Relaxed structures: NiGe

Biaxial strain was applied to NiGe in the (010) plane. Positive strain is tensile. The atoms and the rest of the lattice relaxed, so that the only stress is the imposed one.

NiGe (Pnma), -0.8% biaxial strain in the (010) plane, relaxed in PBE (VASP):
{"group": "Pnma", "cell": {"a": 5.359, "b": 3.511, "c": 5.803}, "sites": [["Ge", "4c", 0.1891, 0.25, 0.4106], ["Ni", "4c", 0.0067, 0.25, 0.8098]]}

NiGe (Pnma), +0.8% biaxial strain in the (010) plane, relaxed in PBE (VASP):
{"group": "Pnma", "cell": {"a": 5.445, "b": 3.444, "c": 5.896}, "sites": [["Ge", "4c", 0.1904, 0.25, 0.4151], ["Ni", "4c", 0.005, 0.25, 0.8095]]}

NiGe (Pnma), +1.6% biaxial strain in the (010) plane, relaxed in PBE (VASP):
{"group": "Pnma", "cell": {"a": 5.488, "b": 3.405, "c": 5.943}, "sites": [["Ge", "4c", 0.191, 0.25, 0.4175], ["Ni", "4c", 0.0043, 0.25, 0.8093]]}

NiGe (Pnma), +1.6% biaxial strain in the (010) plane, other dimensions held, relaxed in PBE (VASP):
{"group": "Pnma", "cell": {"a": 5.488, "b": 3.477, "c": 5.943}, "sites": [["Ge", "4c", 0.1919, 0.25, 0.4149], ["Ni", "4c", 0.004, 0.25, 0.8083]]}
